Relaxed structures: HfMoN2

In HfMoN2, every Mo atom was replaced by Ti, Zr or Ru. Each began in the structure of HfMoN2, and the atoms and the lattice relaxed within its symmetry.

HfMoN2 (Pmma), relaxed in PBEsol:
{"group": "Pmma", "cell": {"a": 5.486, "b": 2.978, "c": 5.168}, "sites": [["Hf", "2f", 0.25, 0.5, 0.3302], ["Mo", "2e", 0.25, 0, 0.8349], ["N", "2b", 0, 0.5, 0], ["N", "2c", 0, 0, 0.5]]}

HfMoN2 (Pmma), relaxed in r2SCAN+SOC:
{"group": "Pmma", "cell": {"a": 5.555, "b": 2.987, "c": 5.184}, "sites": [["Hf", "2f", 0.25, 0.5, 0.3298], ["Mo", "2e", 0.25, 0, 0.8356], ["N", "2b", 0, 0.5, 0], ["N", "2c", 0, 0, 0.5]]}

HfTiN2 (Pmma), relaxed in PBEsol:
{"group": "Pmma", "cell": {"a": 5.257, "b": 3.033, "c": 5.249}, "sites": [["Hf", "2f", 0.25, 0.5, 0.3311], ["N", "2b", 0, 0.5, 0], ["N", "2c", 0, 0, 0.5], ["Ti", "2e", 0.25, 0, 0.8362]]}

HfTiN2 (Pmma), relaxed in r2SCAN+SOC:
{"group": "Pmma", "cell": {"a": 5.295, "b": 3.048, "c": 5.275}, "sites": [["Hf", "2f", 0.25, 0.5, 0.331], ["N", "2b", 0, 0.5, 0], ["N", "2c", 0, 0, 0.5], ["Ti", "2e", 0.25, 0, 0.8368]]}

HfZrN2 (Pmma), relaxed in r2SCAN+SOC:
{"group": "Pmma", "cell": {"a": 5.457, "b": 3.163, "c": 5.48}, "sites": [["Hf", "2f", 0.25, 0.5, 0.333], ["N", "2b", 0, 0.5, 0], ["N", "2c", 0, 0, 0.5], ["Zr", "2e", 0.25, 0, 0.8338]]}

HfRuN2 (Pmma), unstable to distortion according to a learned potential, relaxed in PBEsol:
{"group": "Pmma", "cell": {"a": 5.461, "b": 2.997, "c": 5.154}, "sites": [["Hf", "2f", 0.25, 0.5, 0.3347], ["N", "2b", 0, 0.5, 0], ["N", "2c", 0, 0, 0.5], ["Ru", "2e", 0.25, 0, 0.8483]]}

HfRuN2 (Pmma), unstable to distortion according to a learned potential, relaxed in r2SCAN+SOC:
{"group": "Pmma", "cell": {"a": 5.511, "b": 3.022, "c": 5.157}, "sites": [["Hf", "2f", 0.25, 0.5, 0.3343], ["N", "2b", 0, 0.5, 0], ["N", "2c", 0, 0, 0.5], ["Ru", "2e", 0.25, 0, 0.8506]]}

HfTiN2 (Pmma), held on the lattice of HfMoN2, relaxed in r2SCAN:
{"group": "Pmma", "cell": {"a": 5.557, "b": 2.988, "c": 5.186}, "sites": [["Hf", "2f", 0.25, 0.5, 0.3314], ["N", "2b", 0, 0.5, 0], ["N", "2c", 0, 0, 0.5], ["Ti", "2e", 0.25, 0, 0.8366]]}

HfTiN2 (Pmma), held on the lattice of HfMoN2, relaxed in PBEsol:
{"group": "Pmma", "cell": {"a": 5.486, "b": 2.978, "c": 5.168}, "sites": [["Hf", "2f", 0.25, 0.5, 0.3315], ["N", "2b", 0, 0.5, 0], ["N", "2c", 0, 0, 0.5], ["Ti", "2e", 0.25, 0, 0.8359]]}

HfTiN2 (Pmma), held on the lattice of HfMoN2, relaxed in r2SCAN+SOC:
{"group": "Pmma", "cell": {"a": 5.555, "b": 2.987, "c": 5.185}, "sites": [["Hf", "2f", 0.25, 0.5, 0.3314], ["N", "2b", 0, 0.5, 0], ["N", "2c", 0, 0, 0.5], ["Ti", "2e", 0.25, 0, 0.8367]]}
